Computed properties of NiTiCl6 (R3)

The starting structure is that of FeCl3 (R-3), with Fe replaced by equal parts of Ni and Ti in one ordered arrangement.

How was it computed?
We optimised the atoms and lattice with plane-wave PBE+D3(BJ) in VASP, keeping the symmetry. We then ran LDA (GPAW) on the result. For comparison we relaxed it with the machine-learned potential MACE-MPA-0+D3(BJ).

Computing times, on virtual CPUs of a shared server
Method | k-points | One run
PBE+D3(BJ) (VASP) | 6×6×6 | not given
LDA (GPAW) | 6×6×6 | 3.9 min on 4 CPUs
MACE-MPA-0+D3(BJ) | n/a | under 1 s on 1 CPU
One run is the wall time to compute the 8-atom cell from scratch, at fixed geometry with those k-points, plus any analysis of its bands, orbitals and charges, which differs between methods.

The spins were started parallel, and another order may lie lower.

Where are the atoms?
The crystal is trigonal (R3). Its primitive cell in JSON:
{"lattice_angstrom": [[2.9946, 1.7289, 5.7428], [-2.9946, 1.7289, 5.7428], [0.0, -3.4578, 5.7428]], "species": ["Cl", "Cl", "Cl", "Cl", "Cl", "Cl", "Ti", "Ni"], "fractional": [[0.9257, 0.5659, 0.2728], [0.2728, 0.9257, 0.5659], [0.4308, 0.723, 0.0818], [0.723, 0.0818, 0.4308], [0.0818, 0.4308, 0.723], [0.5659, 0.2728, 0.9257], [0.3334, 0.3334, 0.3334], [0.6665, 0.6665, 0.6665]]}

What is known of its stability?
At 0 K, MACE-MPA-0+D3(BJ) finds no imaginary vibration in a supercell of 64 atoms.

What does the calculation predict?
Property | PBE+D3(BJ) | MACE-MPA-0+D3(BJ) | LDA
Band gap (eV) | 1.29 | n/a | 0.97
Formation energy (eV/atom) | −1.289 | −1.371 | n/a
Spin moment per atom (μB) | 0.25 | n/a | 0.25
Volume per atom (Å³) | 22.30 | 22.89 | n/a

In PBE+D3(BJ) the valence edge is mainly Cl p and Ni d. Local-orbital LDA in the program SIESTA disagrees on the volume per atom, giving 20.04 Å³.